Relaxed structures: GdAsO4

Shear strain was applied to GdAsO4 between [110] and [001]. The strain is the decrease of the right angle between them, in hundredths of a radian. Only the atoms relaxed in the strained cells.

GdAsO4 (I41/amd), spin-polarized, relaxed in SOGGA11 (VASP):
{"group": "I4_1/amd", "origin": 2, "cell": {"a": 7.54, "c": 6.297}, "sites": [["As", "4a", 0, 0.25, 0.875], ["Gd", "4b", 0, 0.25, 0.375], ["O", "16h", 0, 0.0776, 0.6995]]}

GdAsO4 (I41/amd), +1.12% shear strain between [110] and [001], spin-polarized, relaxed in PBEsol (our DFT code):
{"group": "C2/c", "cell": {"a": 6.338, "b": 10.094, "c": 5.929, "beta": 121.67}, "sites": [["As", "4e", 0, 0.1244, 0.25], ["Gd", "4e", 0, 0.3748, 0.75], ["O", "8f", 0.0843, 0.2153, 0.069], ["O", "8f", 0.2363, 0.4656, 0.569]]}

GdAsO4 (I41/amd), +1.12% shear strain between [110] and [001], spin-polarized, relaxed in r2SCAN (our DFT code):
{"group": "C2/c", "cell": {"a": 6.361, "b": 10.117, "c": 5.945, "beta": 121.7}, "sites": [["As", "4e", 0, 0.1244, 0.25], ["Gd", "4e", 0, 0.3748, 0.75], ["O", "8f", 0.082, 0.215, 0.0697], ["O", "8f", 0.2393, 0.4653, 0.5698]]}

GdAsO4 (I41/amd), +1.12% shear strain between [110] and [001], spin-polarized, relaxed in PBE0 (our DFT code):
{"group": "C2/c", "cell": {"a": 6.355, "b": 10.132, "c": 5.95, "beta": 121.64}, "sites": [["As", "4e", 0, 0.1244, 0.25], ["Gd", "4e", 0, 0.3747, 0.75], ["O", "8f", 0.0822, 0.2145, 0.0705], ["O", "8f", 0.24, 0.4648, 0.5709]]}

GdAsO4 (I41/amd), +1.12% shear strain between [110] and [001], spin-polarized, relaxed in HSE06 (our DFT code):
{"group": "C2/c", "cell": {"a": 6.354, "b": 10.135, "c": 5.951, "beta": 121.62}, "sites": [["As", "4e", 0, 0.1244, 0.25], ["Gd", "4e", 0, 0.3747, 0.75], ["O", "8f", 0.0822, 0.2145, 0.0705], ["O", "8f", 0.24, 0.4648, 0.5709]]}

GdAsO4 (I41/amd), +2.25% shear strain between [110] and [001], spin-polarized, relaxed in PBEsol (our DFT code):
{"group": "C2/c", "cell": {"a": 6.339, "b": 10.094, "c": 5.899, "beta": 121.2}, "sites": [["As", "4e", 0, 0.1238, 0.25], ["Gd", "4e", 0, 0.3746, 0.75], ["O", "8f", 0.0851, 0.2152, 0.0689], ["O", "8f", 0.2371, 0.4658, 0.569]]}

GdAsO4 (I41/amd), +2.25% shear strain between [110] and [001], spin-polarized, relaxed in r2SCAN (our DFT code):
{"group": "C2/c", "cell": {"a": 6.362, "b": 10.117, "c": 5.915, "beta": 121.23}, "sites": [["As", "4e", 0, 0.1238, 0.25], ["Gd", "4e", 0, 0.3746, 0.75], ["O", "8f", 0.0828, 0.2148, 0.0696], ["O", "8f", 0.2401, 0.4654, 0.5699]]}

GdAsO4 (I41/amd), +2.25% shear strain between [110] and [001], spin-polarized, relaxed in PBE0 (our DFT code):
{"group": "C2/c", "cell": {"a": 6.355, "b": 10.132, "c": 5.92, "beta": 121.17}, "sites": [["As", "4e", 0, 0.1239, 0.25], ["Gd", "4e", 0, 0.3745, 0.75], ["O", "8f", 0.0829, 0.2144, 0.0703], ["O", "8f", 0.2408, 0.4649, 0.571]]}

GdAsO4 (I41/amd), +2.25% shear strain between [110] and [001], spin-polarized, relaxed in HSE06 (our DFT code):
{"group": "C2/c", "cell": {"a": 6.355, "b": 10.135, "c": 5.921, "beta": 121.16}, "sites": [["As", "4e", 0, 0.1239, 0.25], ["Gd", "4e", 0, 0.3745, 0.75], ["O", "8f", 0.0829, 0.2144, 0.0704], ["O", "8f", 0.2408, 0.4649, 0.571]]}

GdAsO4 (I41/amd), +3.38% shear strain between [110] and [001], spin-polarized, relaxed in PBEsol (our DFT code):
{"group": "C2/c", "cell": {"a": 6.339, "b": 10.094, "c": 5.869, "beta": 120.73}, "sites": [["As", "4e", 0, 0.1232, 0.25], ["Gd", "4e", 0, 0.3744, 0.75], ["O", "8f", 0.0859, 0.215, 0.0688], ["O", "8f", 0.238, 0.4659, 0.569]]}

GdAsO4 (I41/amd), +3.38% shear strain between [110] and [001], spin-polarized, relaxed in SOGGA11 (VASP):
{"group": "C2/c", "cell": {"a": 6.298, "b": 10.662, "c": 6.1, "beta": 119.12}, "sites": [["As", "4e", 0, 0.125, 0.25], ["Gd", "4e", 0, 0.3707, 0.75], ["O", "8f", 0.0883, 0.2126, 0.0742], ["O", "8f", 0.2409, 0.4598, 0.581]]}

GdAsO4 (I41/amd), +3.38% shear strain between [110] and [001], spin-polarized, relaxed in r2SCAN (our DFT code):
{"group": "C2/c", "cell": {"a": 6.362, "b": 10.117, "c": 5.884, "beta": 120.77}, "sites": [["As", "4e", 0, 0.1233, 0.25], ["Gd", "4e", 0, 0.3744, 0.75], ["O", "8f", 0.0836, 0.2147, 0.0695], ["O", "8f", 0.241, 0.4655, 0.5698]]}

GdAsO4 (I41/amd), +3.38% shear strain between [110] and [001], spin-polarized, relaxed in PBE0 (our DFT code):
{"group": "C2/c", "cell": {"a": 6.356, "b": 10.132, "c": 5.889, "beta": 120.7}, "sites": [["As", "4e", 0, 0.1233, 0.25], ["Gd", "4e", 0, 0.3743, 0.75], ["O", "8f", 0.0836, 0.2142, 0.0702], ["O", "8f", 0.2417, 0.465, 0.571]]}

GdAsO4 (I41/amd), +3.38% shear strain between [110] and [001], spin-polarized, relaxed in HSE06 (our DFT code):
{"group": "C2/c", "cell": {"a": 6.355, "b": 10.135, "c": 5.89, "beta": 120.69}, "sites": [["As", "4e", 0, 0.1233, 0.25], ["Gd", "4e", 0, 0.3742, 0.75], ["O", "8f", 0.0836, 0.2142, 0.0702], ["O", "8f", 0.2417, 0.465, 0.5711]]}
